Relaxed structures: MgLaNi2P2

Films of MgLaNi2P2 with (11-20) faces were cut to different thicknesses. Each has the bulk's composition, and bare surfaces. Indices refer to the conventional cell of the ordered crystal (P-3m1). The in-plane lattice was held at the bulk's, and all atoms relaxed.

MgLaNi2P2 (P-3m1), relaxed in r2SCAN+rVV10:
{"group": "P-3m1", "cell": {"a": 3.969, "c": 6.969}, "sites": [["La", "1a", 0, 0, 0], ["Mg", "1b", 0, 0, 0.5], ["Ni", "2d", "1/3", "2/3", 0.3284], ["P", "2d", "1/3", "2/3", 0.7134]]}

The (11-20) surface of MgLaNi2P2 (P-3m1), 4.0 Å film, relaxed in r2SCAN:
12
Lattice="7.0268 0 0 0 6.8818 0 0 0 14.9806" pbc="T T F"
Mg 3.513 3.441 5.991
P 2.023 1.162 6.54
P 5.003 5.719 6.54
La 0 3.441 6.719
Ni 4.273 0.962 6.798
Ni 2.754 5.92 6.798
Ni 2.754 2.479 8.183
Ni 4.273 4.403 8.183
La 0 0 8.262
P 5.003 2.279 8.44
P 2.023 4.603 8.44
Mg 3.513 0 8.989

The (11-20) surface of MgLaNi2P2 (P-3m1), 4.0 Å film, relaxed in PBEsol:
12
Lattice="6.8818 0 0 0 6.8598 0 0 0 14.9806" pbc="T T F"
Mg 3.441 3.43 5.974
P 1.967 1.149 6.544
P 4.915 5.711 6.544
La 0 3.43 6.686
Ni 4.204 0.963 6.793
Ni 2.678 5.897 6.793
Ni 2.678 2.467 8.188
Ni 4.204 4.393 8.188
La 0 0 8.294
P 4.915 2.281 8.437
P 1.967 4.579 8.437
Mg 3.441 0 9.007

The (11-20) surface of MgLaNi2P2 (P-3m1), 4.0 Å film, relaxed in r2SCAN+rVV10:
12
Lattice="6.9684 0 0 0 6.8742 0 0 0 14.9806" pbc="T T F"
Mg 3.484 3.437 5.982
P 2.001 1.157 6.535
P 4.968 5.718 6.535
La 0 3.437 6.7
Ni 4.243 0.963 6.801
Ni 2.725 5.912 6.801
Ni 2.725 2.474 8.179
Ni 4.243 4.4 8.179
La 0 0 8.281
P 4.968 2.281 8.446
P 2.001 4.594 8.446
Mg 3.484 0 8.998

The (11-20) surface of MgLaNi2P2 (P-3m1), 5.9 Å film, relaxed in r2SCAN:
18
Lattice="7.0268 0 0 0 6.8818 0 0 0 16.9613" pbc="T T F"
Mg 3.513 3.441 6.159
P 2.084 1.176 6.493
La 0 3.441 6.544
P 4.942 5.706 6.493
Ni 4.358 1.067 6.626
Ni 2.668 5.814 6.626
La 0 0 8.481
Mg 3.513 0 8.481
P 5.029 2.302 8.481
Ni 2.615 2.415 8.481
Ni 4.412 4.467 8.481
P 1.997 4.579 8.481
Ni 4.358 1.067 10.335
Ni 2.668 5.814 10.335
La 0 3.441 10.417
P 2.084 1.176 10.468
P 4.942 5.706 10.468
Mg 3.513 3.441 10.802

The (11-20) surface of MgLaNi2P2 (P-3m1), 5.9 Å film, relaxed in PBEsol:
18
Lattice="6.8818 0 0 0 6.8598 0 0 0 16.9613" pbc="T T F"
Mg 3.441 3.43 6.143
P 2.031 1.17 6.506
P 4.851 5.69 6.506
Ni 4.3 1.062 6.621
La 0 3.43 6.56
Ni 2.582 5.798 6.621
La 0 0 8.481
Mg 3.441 0 8.481
P 4.928 2.293 8.481
Ni 2.524 2.404 8.481
Ni 4.358 4.456 8.481
P 1.953 4.567 8.481
Ni 4.3 1.062 10.34
Ni 2.582 5.798 10.34
La 0 3.43 10.402
P 2.031 1.17 10.455
P 4.851 5.69 10.455
Mg 3.441 3.43 10.818

The (11-20) surface of MgLaNi2P2 (P-3m1), 5.9 Å film, relaxed in r2SCAN+rVV10:
18
Lattice="6.9684 0 0 0 6.8742 0 0 0 16.9613" pbc="T T F"
Mg 3.484 3.437 6.151
P 2.06 1.171 6.493
La 0 3.437 6.54
P 4.908 5.703 6.493
Ni 4.328 1.069 6.628
Ni 2.64 5.806 6.628
La 0 0 8.481
Mg 3.484 0 8.481
P 4.989 2.302 8.481
Ni 2.597 2.409 8.481
Ni 4.372 4.465 8.481
P 1.98 4.572 8.481
Ni 4.328 1.069 10.334
Ni 2.64 5.806 10.334
La 0 3.437 10.421
P 2.06 1.171 10.468
P 4.908 5.703 10.468
Mg 3.484 3.437 10.81

The (11-20) surface of MgLaNi2P2 (P-3m1), 7.9 Å film, relaxed in r2SCAN:
24
Lattice="7.0268 0 0 0 6.8818 0 0 0 18.9419" pbc="T T F"
P 2.097 1.182 6.511
La 0 3.441 6.452
P 4.93 5.7 6.511
Mg 3.513 3.441 6.651
Ni 4.301 0.985 6.781
Ni 2.726 5.896 6.781
La 0 0 8.342
P 5.202 2.301 8.406
P 1.824 4.581 8.406
Ni 1.92 2.266 8.498
Ni 5.107 4.616 8.498
Mg 3.513 0 8.874
Mg 3.513 3.441 10.068
Ni 5.107 1.175 10.444
Ni 1.92 5.707 10.444
P 1.824 1.14 10.536
P 5.202 5.741 10.536
La 0 3.441 10.6
Ni 2.726 2.455 12.161
Ni 4.301 4.426 12.161
Mg 3.513 0 12.291
P 4.93 2.259 12.431
P 2.097 4.623 12.431
La 0 0 12.49

The (11-20) surface of MgLaNi2P2 (P-3m1), 7.9 Å film, relaxed in PBEsol:
24
Lattice="6.8818 0 0 0 6.8598 0 0 0 18.9419" pbc="T T F"
P 2.029 1.168 6.502
La 0 3.43 6.466
P 4.853 5.691 6.502
Mg 3.441 3.43 6.58
Ni 4.231 0.991 6.771
Ni 2.651 5.868 6.771
La 0 0 8.367
P 5.09 2.296 8.41
P 1.792 4.564 8.41
Ni 1.916 2.252 8.493
Ni 4.966 4.608 8.493
Mg 3.441 0 8.846
Mg 3.441 3.43 10.096
Ni 4.966 1.178 10.449
Ni 1.916 5.682 10.449
P 1.792 1.134 10.532
P 5.09 5.726 10.532
La 0 3.43 10.575
Ni 2.651 2.439 12.171
Ni 4.231 4.421 12.171
Mg 3.441 0 12.362
P 4.853 2.261 12.44
P 2.029 4.598 12.44
La 0 0 12.476

The (11-20) surface of MgLaNi2P2 (P-3m1), 7.9 Å film, relaxed in r2SCAN+rVV10:
24
Lattice="6.9684 0 0 0 6.8742 0 0 0 18.9419" pbc="T T F"
La 0 3.437 6.45
P 2.07 1.177 6.502
P 4.898 5.697 6.502
Mg 3.484 3.437 6.62
Ni 4.271 0.988 6.775
Ni 2.697 5.886 6.775
La 0 0 8.355
P 5.148 2.301 8.407
P 1.821 4.574 8.407
Ni 1.926 2.259 8.495
Ni 5.042 4.616 8.495
Mg 3.484 0 8.858
Mg 3.484 3.437 10.083
Ni 5.042 1.179 10.446
Ni 1.926 5.696 10.446
P 1.821 1.136 10.535
P 5.148 5.738 10.535
La 0 3.437 10.587
Ni 2.697 2.449 12.167
Ni 4.271 4.425 12.167
Mg 3.484 0 12.322
P 4.898 2.26 12.44
P 2.07 4.614 12.44
La 0 0 12.492
